Relaxed structures from a DFT study of 3C-SiC (F-43m) with P on 0.926% of the Si sites (4.5×10²⁰ cm⁻³); periodic array of neutral dopants, at the undoped r2SCAN lattice

They can include metastable forms, forms that only their symmetry keeps from distorting, and reference structures, such as a clean host or a free molecule. Many lattices were held, and may come from another functional.

A doped cell (108 C, 1 P and 107 Si atoms), relaxed in r2SCAN on the undoped crystal's lattice:
216
Lattice="13.07 0 0 0 13.07 0 0 0 13.07" pbc="T T T"
P 0 0 0
Si 4.362 0 0
Si 8.708 0 0
Si 6.535 2.178 0
Si 10.888 2.182 0.018
Si 0 4.362 0
Si 8.716 4.354 0.002
Si 2.178 6.535 0
Si 6.535 6.535 0
Si 10.892 6.535 0
Si 0 8.708 0
Si 4.354 8.716 0.002
Si 2.182 10.888 0.018
Si 6.535 10.892 0
C 1.052 1.052 1.052
C 5.445 1.089 1.089
C 9.801 1.09 1.09
C 3.257 3.257 1.089
C 7.624 3.267 1.089
C 11.98 3.269 1.09
C 1.089 5.445 1.089
C 5.443 5.443 1.088
C 9.803 5.446 1.089
C 3.267 7.624 1.089
C 7.627 7.627 1.088
C 11.981 7.625 1.089
C 1.09 9.801 1.09
C 5.446 9.803 1.089
C 9.813 9.813 1.089
C 3.269 11.98 1.09
C 7.625 11.981 1.089
C 12.018 12.018 1.052
Si 6.535 0 2.178
Si 10.888 0.018 2.182
Si 4.357 2.176 2.176
Si 8.709 2.182 2.182
Si 13.052 2.182 2.182
Si 2.176 4.357 2.176
Si 6.534 4.357 2.179
Si 10.888 4.361 2.182
Si 0 6.535 2.178
Si 4.357 6.534 2.179
Si 8.713 6.536 2.179
Si 2.182 8.709 2.182
Si 6.536 8.713 2.179
Si 10.894 8.713 2.176
Si 0.018 10.888 2.182
Si 4.361 10.888 2.182
Si 8.713 10.894 2.176
Si 2.182 13.052 2.182
C 3.257 1.089 3.257
C 7.624 1.089 3.267
C 11.98 1.09 3.269
C 1.089 3.257 3.257
C 5.443 3.265 3.265
C 9.802 3.268 3.268
C 3.265 5.443 3.265
C 7.624 5.446 3.267
C 11.981 5.446 3.267
C 1.089 7.624 3.267
C 5.446 7.624 3.267
C 9.805 7.627 3.265
C 3.268 9.802 3.268
C 7.627 9.805 3.265
C 11.981 9.813 3.257
C 1.09 11.98 3.269
C 5.446 11.981 3.267
C 9.813 11.981 3.257
Si 0 0 4.362
Si 8.716 0.002 4.354
Si 2.176 2.176 4.357
Si 6.534 2.179 4.357
Si 10.888 2.182 4.361
Si 4.356 4.356 4.356
Si 8.712 4.358 4.358
Si 13.068 4.354 4.354
Si 2.179 6.534 4.357
Si 6.535 6.535 4.357
Si 10.891 6.536 4.357
Si 0.002 8.716 4.354
Si 4.358 8.712 4.358
Si 8.714 8.714 4.356
Si 2.182 10.888 4.361
Si 6.536 10.891 4.357
Si 10.894 10.894 4.357
Si 4.354 13.068 4.354
C 1.089 1.089 5.445
C 5.443 1.088 5.443
C 9.803 1.089 5.446
C 3.265 3.265 5.443
C 7.624 3.267 5.446
C 11.981 3.267 5.446
C 1.088 5.443 5.443
C 5.445 5.445 5.445
C 9.803 5.446 5.446
C 3.267 7.624 5.446
C 7.625 7.625 5.445
C 11.982 7.627 5.443
C 1.089 9.803 5.446
C 5.446 9.803 5.446
C 9.805 9.805 5.443
C 3.267 11.981 5.446
C 7.627 11.982 5.443
C 11.981 11.981 5.445
Si 2.178 0 6.535
Si 6.535 0 6.535
Si 10.892 0 6.535
Si 0 2.178 6.535
Si 4.357 2.179 6.534
Si 8.713 2.179 6.536
Si 2.179 4.357 6.534
Si 6.535 4.357 6.535
Si 10.891 4.357 6.536
Si 0 6.535 6.535
Si 4.357 6.535 6.535
Si 8.713 6.535 6.535
Si 2.179 8.713 6.536
Si 6.535 8.713 6.535
Si 10.891 8.713 6.534
Si 0 10.892 6.535
Si 4.357 10.891 6.536
Si 8.713 10.891 6.534
C 3.267 1.089 7.624
C 7.627 1.088 7.627
C 11.981 1.089 7.625
C 1.089 3.267 7.624
C 5.446 3.267 7.624
C 9.805 3.265 7.627
C 3.267 5.446 7.624
C 7.625 5.445 7.625
C 11.982 5.443 7.627
C 1.088 7.627 7.627
C 5.445 7.625 7.625
C 9.803 7.624 7.624
C 3.265 9.805 7.627
C 7.624 9.803 7.624
C 11.981 9.803 7.624
C 1.089 11.981 7.625
C 5.443 11.982 7.627
C 9.803 11.981 7.624
Si 0 0 8.708
Si 4.354 0.002 8.716
Si 2.182 2.182 8.709
Si 6.536 2.179 8.713
Si 10.894 2.176 8.713
Si 0.002 4.354 8.716
Si 4.358 4.358 8.712
Si 8.714 4.356 8.714
Si 2.179 6.536 8.713
Si 6.535 6.535 8.713
Si 10.891 6.534 8.713
Si 4.356 8.714 8.714
Si 8.712 8.712 8.712
Si 13.068 8.716 8.716
Si 2.176 10.894 8.713
Si 6.534 10.891 8.713
Si 10.888 10.888 8.709
Si 8.716 13.068 8.716
C 1.09 1.09 9.801
C 5.446 1.089 9.803
C 9.813 1.089 9.813
C 3.268 3.268 9.802
C 7.627 3.265 9.805
C 11.981 3.257 9.813
C 1.089 5.446 9.803
C 5.446 5.446 9.803
C 9.805 5.443 9.805
C 3.265 7.627 9.805
C 7.624 7.624 9.803
C 11.981 7.624 9.803
C 1.089 9.813 9.813
C 5.443 9.805 9.805
C 9.802 9.802 9.802
C 3.257 11.981 9.813
C 7.624 11.981 9.803
C 11.98 11.98 9.801
Si 2.182 0.018 10.888
Si 6.535 0 10.892
Si 0.018 2.182 10.888
Si 4.361 2.182 10.888
Si 8.713 2.176 10.894
Si 2.182 4.361 10.888
Si 6.536 4.357 10.891
Si 10.894 4.357 10.894
Si 0 6.535 10.892
Si 4.357 6.536 10.891
Si 8.713 6.534 10.891
Si 2.176 8.713 10.894
Si 6.534 8.713 10.891
Si 10.888 8.709 10.888
Si 4.357 10.894 10.894
Si 8.709 10.888 10.888
Si 13.052 10.888 10.888
Si 10.888 13.052 10.888
C 3.269 1.09 11.98
C 7.625 1.089 11.981
C 12.018 1.052 12.018
C 1.09 3.269 11.98
C 5.446 3.267 11.981
C 9.813 3.257 11.981
C 3.267 5.446 11.981
C 7.627 5.443 11.982
C 11.981 5.445 11.981
C 1.089 7.625 11.981
C 5.443 7.627 11.982
C 9.803 7.624 11.981
C 3.257 9.813 11.981
C 7.624 9.803 11.981
C 11.98 9.801 11.98
C 1.052 12.018 12.018
C 5.445 11.981 11.981
C 9.801 11.98 11.98
Si 2.182 2.182 13.052
Si 4.354 4.354 13.068
Si 8.716 8.716 13.068
Si 10.888 10.888 13.052
